Relaxed structures: Ge5SSe3Te

The Se and Te atoms of Ge5SSe3Te were arranged in different patterns on the sites that they share. All patterns used one cell of 20 atoms with 8 of these sites, and the atoms and the lattice relaxed.

Ge5SSe3Te (R3m), R3m order with 29% unlike pairs, relaxed in r2SCAN (VASP):
{"group": "R3m", "cell": {"a": 3.948, "c": 53.119}, "sites": [["Ge", "3a", 0, 0, 0.1931], ["Ge", "3a", 0, 0, 0.3982], ["Ge", "3a", 0, 0, 0.5919], ["Ge", "3a", 0, 0, 0.798], ["Ge", "3a", 0, 0, 0.9981], ["S", "3a", 0, 0, 0.5046], ["Se", "3a", 0, 0, 0.1064], ["Se", "3a", 0, 0, 0.7068], ["Se", "3a", 0, 0, 0.9006], ["Te", "3a", 0, 0, 0.3023]]}

Ge5SSe3Te (R3m), R3m order with 29% unlike pairs, relaxed in PBEsol (Quantum ESPRESSO):
{"group": "R3m", "cell": {"a": 3.94, "c": 49.599}, "sites": [["Ge", "3a", 0, 0, 0.2003], ["Ge", "3a", 0, 0, 0.4071], ["Ge", "3a", 0, 0, 0.6001], ["Ge", "3a", 0, 0, 0.8062], ["Ge", "3a", 0, 0, 0.9996], ["S", "3a", 0, 0, 0.4974], ["Se", "3a", 0, 0, 0.1014], ["Se", "3a", 0, 0, 0.2945], ["Se", "3a", 0, 0, 0.8949], ["Te", "3a", 0, 0, 0.6987]]}

Ge5SSe3Te (R3m), R3m order with 21% unlike pairs, relaxed in r2SCAN (VASP):
{"group": "R3m", "cell": {"a": 3.947, "c": 106.333}, "sites": [["Ge", "3a", 0, 0, 0.0025], ["Ge", "3a", 0, 0, 0.1027], ["Ge", "3a", 0, 0, 0.2022], ["Ge", "3a", 0, 0, 0.2995], ["Ge", "3a", 0, 0, 0.4054], ["Ge", "3a", 0, 0, 0.5024], ["Ge", "3a", 0, 0, 0.5993], ["Ge", "3a", 0, 0, 0.7024], ["Ge", "3a", 0, 0, 0.8026], ["Ge", "3a", 0, 0, 0.9019], ["S", "3a", 0, 0, 0.2461], ["S", "3a", 0, 0, 0.7495], ["Se", "3a", 0, 0, 0.1483], ["Se", "3a", 0, 0, 0.3481], ["Se", "3a", 0, 0, 0.4484], ["Se", "3a", 0, 0, 0.548], ["Se", "3a", 0, 0, 0.8481], ["Se", "3a", 0, 0, 0.9451], ["Te", "3a", 0, 0, 0.0503], ["Te", "3a", 0, 0, 0.6474]]}

Ge5SSe3Te (R3m), R3m order with 21% unlike pairs, relaxed in PBEsol (Quantum ESPRESSO):
{"group": "R3m", "cell": {"a": 3.94, "c": 99.209}, "sites": [["Ge", "3a", 0, 0, 0.0019], ["Ge", "3a", 0, 0, 0.102], ["Ge", "3a", 0, 0, 0.2015], ["Ge", "3a", 0, 0, 0.2982], ["Ge", "3a", 0, 0, 0.4051], ["Ge", "3a", 0, 0, 0.5017], ["Ge", "3a", 0, 0, 0.5983], ["Ge", "3a", 0, 0, 0.7014], ["Ge", "3a", 0, 0, 0.8019], ["Ge", "3a", 0, 0, 0.9013], ["S", "3a", 0, 0, 0.247], ["S", "3a", 0, 0, 0.7506], ["Se", "3a", 0, 0, 0.1491], ["Se", "3a", 0, 0, 0.3489], ["Se", "3a", 0, 0, 0.4492], ["Se", "3a", 0, 0, 0.5488], ["Se", "3a", 0, 0, 0.8489], ["Se", "3a", 0, 0, 0.9456], ["Te", "3a", 0, 0, 0.0509], ["Te", "3a", 0, 0, 0.6477]]}

Ge5SSe3Te (R3m), R3m order with 14% unlike pairs, relaxed in r2SCAN (VASP):
{"group": "R3m", "cell": {"a": 3.947, "c": 106.345}, "sites": [["Ge", "3a", 0, 0, 0.0966], ["Ge", "3a", 0, 0, 0.1994], ["Ge", "3a", 0, 0, 0.2966], ["Ge", "3a", 0, 0, 0.3991], ["Ge", "3a", 0, 0, 0.4996], ["Ge", "3a", 0, 0, 0.5969], ["Ge", "3a", 0, 0, 0.6959], ["Ge", "3a", 0, 0, 0.7995], ["Ge", "3a", 0, 0, 0.8994], ["Ge", "3a", 0, 0, 0.9964], ["S", "3a", 0, 0, 0.2527], ["S", "3a", 0, 0, 0.7525], ["Se", "3a", 0, 0, 0.1539], ["Se", "3a", 0, 0, 0.3503], ["Se", "3a", 0, 0, 0.5536], ["Se", "3a", 0, 0, 0.6507], ["Se", "3a", 0, 0, 0.8536], ["Se", "3a", 0, 0, 0.9508], ["Te", "3a", 0, 0, 0.0511], ["Te", "3a", 0, 0, 0.4516]]}

Ge5SSe3Te (R3m), R3m order with 14% unlike pairs, relaxed in PBEsol (Quantum ESPRESSO):
{"group": "R3m", "cell": {"a": 3.94, "c": 99.212}, "sites": [["Ge", "3a", 0, 0, 0.0971], ["Ge", "3a", 0, 0, 0.2002], ["Ge", "3a", 0, 0, 0.2971], ["Ge", "3a", 0, 0, 0.4003], ["Ge", "3a", 0, 0, 0.5005], ["Ge", "3a", 0, 0, 0.5973], ["Ge", "3a", 0, 0, 0.6965], ["Ge", "3a", 0, 0, 0.8007], ["Ge", "3a", 0, 0, 0.9001], ["Ge", "3a", 0, 0, 0.9969], ["S", "3a", 0, 0, 0.2516], ["S", "3a", 0, 0, 0.7516], ["Se", "3a", 0, 0, 0.1533], ["Se", "3a", 0, 0, 0.3494], ["Se", "3a", 0, 0, 0.5529], ["Se", "3a", 0, 0, 0.6497], ["Se", "3a", 0, 0, 0.853], ["Se", "3a", 0, 0, 0.9499], ["Te", "3a", 0, 0, 0.0508], ["Te", "3a", 0, 0, 0.4512]]}

Ge5SSe3Te (R3m), R3m order with 7% unlike pairs, relaxed in r2SCAN (VASP):
{"group": "R3m", "cell": {"a": 3.949, "c": 106.146}, "sites": [["Ge", "3a", 0, 0, 0.0992], ["Ge", "3a", 0, 0, 0.1983], ["Ge", "3a", 0, 0, 0.2955], ["Ge", "3a", 0, 0, 0.4016], ["Ge", "3a", 0, 0, 0.4986], ["Ge", "3a", 0, 0, 0.5958], ["Ge", "3a", 0, 0, 0.698], ["Ge", "3a", 0, 0, 0.7988], ["Ge", "3a", 0, 0, 0.8983], ["Ge", "3a", 0, 0, 0.9951], ["S", "3a", 0, 0, 0.2516], ["S", "3a", 0, 0, 0.755], ["Se", "3a", 0, 0, 0.1528], ["Se", "3a", 0, 0, 0.4531], ["Se", "3a", 0, 0, 0.5524], ["Se", "3a", 0, 0, 0.6495], ["Se", "3a", 0, 0, 0.8525], ["Se", "3a", 0, 0, 0.9498], ["Te", "3a", 0, 0, 0.0537], ["Te", "3a", 0, 0, 0.3502]]}

Ge5SSe3Te (R3m), R3m order with 7% unlike pairs, relaxed in PBEsol (Quantum ESPRESSO):
{"group": "R3m", "cell": {"a": 3.94, "c": 99.118}, "sites": [["Ge", "3a", 0, 0, 0.0998], ["Ge", "3a", 0, 0, 0.1991], ["Ge", "3a", 0, 0, 0.296], ["Ge", "3a", 0, 0, 0.403], ["Ge", "3a", 0, 0, 0.4993], ["Ge", "3a", 0, 0, 0.5962], ["Ge", "3a", 0, 0, 0.6991], ["Ge", "3a", 0, 0, 0.7995], ["Ge", "3a", 0, 0, 0.8991], ["Ge", "3a", 0, 0, 0.9956], ["S", "3a", 0, 0, 0.2506], ["S", "3a", 0, 0, 0.7542], ["Se", "3a", 0, 0, 0.1521], ["Se", "3a", 0, 0, 0.4523], ["Se", "3a", 0, 0, 0.5518], ["Se", "3a", 0, 0, 0.6485], ["Se", "3a", 0, 0, 0.8519], ["Se", "3a", 0, 0, 0.9488], ["Te", "3a", 0, 0, 0.0534], ["Te", "3a", 0, 0, 0.3496]]}
